Tetragonal EuCo2Sb2 from first principles

This crystal was modelled from EuNi2Sb2 (I4/mmm) by replacing Ni by Co.

PBEsol: plane-wave DFT (VASP), gave the structure
SevenNet-l3i5: machine-learned potential, relaxed for itself

Computing times, on virtual CPUs of a shared Intel Xeon server
Method | k-points | One run
PBEsol (VASP) | 9×9×9 | 7.7 min on 6 CPUs
SevenNet-l3i5 | n/a | under 1 s on 1 CPU
One run is the wall time to compute the 5-atom cell from scratch, at fixed geometry with those k-points, plus any analysis of its bands, orbitals and charges, which differs between methods.

PBEsol: Without U the 4f levels lie too near the Fermi level. The density of states is a broadened average over interpolated bands, and can be 20% or more from the value at the Fermi level itself. The spins were started parallel, and another order may lie lower.

Property | PBEsol | SevenNet-l3i5
Formation energy (eV/atom) | −0.448 | −0.428
Spin moment per atom (μB) | 1.67 | n/a
Volume per atom (Å³) | 19.51 | 20.50
Density of states at E_F (states/eV per atom) | 1.32 | n/a

It has no band gap in PBEsol, and the states at the Fermi level are mainly Eu f and Co d.

At 0 K, SevenNet-l3i5 finds it unstable, with imaginary vibration at the zone centre (down to 53i cm⁻¹).

The crystal is tetragonal (I4/mmm). Its primitive cell in extended XYZ format, in Å:
5
Lattice="0 -4.2414 0 -4.2414 0 0 2.1207 -2.1207 -5.4216" pbc="T T T"
Co -2.121 -4.241 -2.711
Co 0 -2.121 -2.711
Sb -2.121 -2.121 -1.47
Sb 0 -4.241 -3.951
Eu 0 0 0